Relaxed structures: V2WMo2

Films of V2WMo2 with (0001) faces were cut to different thicknesses. Each has the bulk's composition, and bare surfaces. Indices refer to the conventional cell of the ordered crystal (R-3m). The in-plane lattice was held at the bulk's, and all atoms relaxed.

V2WMo2 (R-3m), relaxed in r2SCAN+SOC:
{"group": "R-3m", "cell": {"a": 4.35, "c": 13.42}, "sites": [["Mo", "6c", 0, 0, 0.2003], ["V", "6c", 0, 0, 0.3981], ["W", "3a", 0, 0, 0]]}

The (0001) surface of V2WMo2 (R-3m), 4.4 Å film, relaxed in r2SCAN:
5
Lattice="4.3496 0 0 -2.1748 3.7669 0 0 0 16.5383" pbc="T T F"
Mo 0 0 6.744
V 0 2.511 7.525
W 2.175 1.256 8.269
V 0 0 9.013
Mo 0 2.511 9.795

The (0001) surface of V2WMo2 (R-3m), 4.4 Å film, relaxed in PBEsol:
5
Lattice="4.3267 0 0 -2.1634 3.7471 0 0 0 16.5383" pbc="T T F"
Mo 0 0 6.753
V 0 2.498 7.525
W 2.163 1.249 8.269
V 0 0 9.013
Mo 0 2.498 9.785

The (0001) surface of V2WMo2 (R-3m), 4.4 Å film, relaxed in r2SCAN+SOC:
5
Lattice="4.3496 0 0 -2.1748 3.7668 0 0 0 16.5383" pbc="T T F"
Mo 0 0 6.743
V 0 2.511 7.525
W 2.175 1.256 8.269
V 0 0 9.013
Mo 0 2.511 9.795

The (0001) surface of V2WMo2 (R-3m), 8.9 Å film, relaxed in r2SCAN:
10
Lattice="4.3496 0 0 -2.1748 3.7669 0 0 0 20.9739" pbc="T T F"
Mo 0 0 6.778
V 0 2.511 7.505
W 2.175 1.256 8.167
V 0 0 9.13
Mo 0 2.511 10.03
Mo 2.175 1.256 10.944
V 0 0 11.844
W 0 2.511 12.807
V 2.175 1.256 13.469
Mo 0 0 14.196

The (0001) surface of V2WMo2 (R-3m), 8.9 Å film, relaxed in PBEsol:
10
Lattice="4.3267 0 0 -2.1634 3.7471 0 0 0 20.9739" pbc="T T F"
Mo 0 0 6.808
V 0 2.498 7.52
W 2.163 1.249 8.182
V 0 0 9.153
Mo 0 2.498 10.03
Mo 2.163 1.249 10.944
V 0 0 11.821
W 0 2.498 12.792
V 2.163 1.249 13.454
Mo 0 0 14.166

The (0001) surface of V2WMo2 (R-3m), 8.9 Å film, relaxed in r2SCAN+SOC:
10
Lattice="4.3496 0 0 -2.1748 3.7668 0 0 0 20.9739" pbc="T T F"
Mo 0 0 6.777
V 0 2.511 7.504
W 2.175 1.256 8.169
V 0 0 9.131
Mo 0 2.511 10.029
Mo 2.175 1.256 10.944
V 0 0 11.843
W 0 2.511 12.805
V 2.175 1.256 13.47
Mo 0 0 14.197

The (0001) surface of V2WMo2 (R-3m), 13.3 Å film, relaxed in r2SCAN:
15
Lattice="4.3496 0 0 -2.1748 3.7669 0 0 0 25.4095" pbc="T T F"
Mo 0 0 6.757
V 0 2.511 7.489
W 2.175 1.256 8.163
V 0 0 9.107
Mo 0 2.511 10.024
Mo 2.175 1.256 10.92
V 0 0 11.85
W 0 2.511 12.705
V 2.175 1.256 13.56
Mo 0 0 14.489
Mo 0 2.511 15.385
V 2.175 1.256 16.303
W 0 0 17.247
V 0 2.511 17.92
Mo 2.175 1.256 18.653

The (0001) surface of V2WMo2 (R-3m), 13.3 Å film, relaxed in PBEsol:
15
Lattice="4.3267 0 0 -2.1634 3.7471 0 0 0 25.4095" pbc="T T F"
Mo 0 0 6.801
V 0 2.498 7.522
W 2.163 1.249 8.197
V 0 0 9.142
Mo 0 2.498 10.042
Mo 2.163 1.249 10.934
V 0 0 11.852
W 0 2.498 12.705
V 2.163 1.249 13.558
Mo 0 0 14.475
Mo 0 2.498 15.368
V 2.163 1.249 16.267
W 0 0 17.212
V 0 2.498 17.887
Mo 2.163 1.249 18.608

The (0001) surface of V2WMo2 (R-3m), 13.3 Å film, relaxed in r2SCAN+SOC:
15
Lattice="4.3496 0 0 -2.1748 3.7668 0 0 0 25.4095" pbc="T T F"
Mo 0 0 6.757
V 0 2.511 7.489
W 2.175 1.256 8.163
V 0 0 9.109
Mo 0 2.511 10.023
Mo 2.175 1.256 10.922
V 0 0 11.849
W 0 2.511 12.705
V 2.175 1.256 13.561
Mo 0 0 14.488
Mo 0 2.511 15.386
V 2.175 1.256 16.3
W 0 0 17.246
V 0 2.511 17.921
Mo 2.175 1.256 18.652

The (0001) surface of V2WMo2 (R-3m), 17.7 Å film, relaxed in r2SCAN:
20
Lattice="4.3496 0 0 -2.1748 3.7669 0 0 0 29.8451" pbc="T T F"
Mo 0 0 6.734
V 0 2.511 7.463
W 2.175 1.256 8.139
V 0 0 9.087
Mo 0 2.511 9.999
Mo 2.175 1.256 10.898
V 0 0 11.825
W 0 2.511 12.68
V 2.175 1.256 13.542
Mo 0 0 14.479
Mo 0 2.511 15.366
V 2.175 1.256 16.303
W 0 0 17.165
V 0 2.511 18.02
Mo 2.175 1.256 18.947
Mo 0 0 19.847
V 0 2.511 20.758
W 2.175 1.256 21.706
V 0 0 22.382
Mo 0 2.511 23.111

The (0001) surface of V2WMo2 (R-3m), 17.7 Å film, relaxed in PBEsol:
20
Lattice="4.3267 0 0 -2.1634 3.7471 0 0 0 29.8451" pbc="T T F"
Mo 0 0 6.799
V 0 2.498 7.516
W 2.163 1.249 8.195
V 0 0 9.145
Mo 0 2.498 10.036
Mo 2.163 1.249 10.932
V 0 0 11.845
W 0 2.498 12.701
V 2.163 1.249 13.559
Mo 0 0 14.48
Mo 0 2.498 15.365
V 2.163 1.249 16.286
W 0 0 17.145
V 0 2.498 18
Mo 2.163 1.249 18.913
Mo 0 0 19.809
V 0 2.498 20.7
W 2.163 1.249 21.651
V 0 0 22.329
Mo 0 2.498 23.046

The (0001) surface of V2WMo2 (R-3m), 17.7 Å film, relaxed in r2SCAN+SOC:
20
Lattice="4.3496 0 0 -2.1748 3.7668 0 0 0 29.8451" pbc="T T F"
Mo 0 0 6.734
V 0 2.511 7.463
W 2.175 1.256 8.14
V 0 0 9.09
Mo 0 2.511 9.999
Mo 2.175 1.256 10.9
V 0 0 11.825
W 0 2.511 12.682
V 2.175 1.256 13.545
Mo 0 0 14.478
Mo 0 2.511 15.368
V 2.175 1.256 16.301
W 0 0 17.163
V 0 2.511 18.02
Mo 2.175 1.256 18.945
Mo 0 0 19.846
V 0 2.511 20.755
W 2.175 1.256 21.705
V 0 0 22.382
Mo 0 2.511 23.111
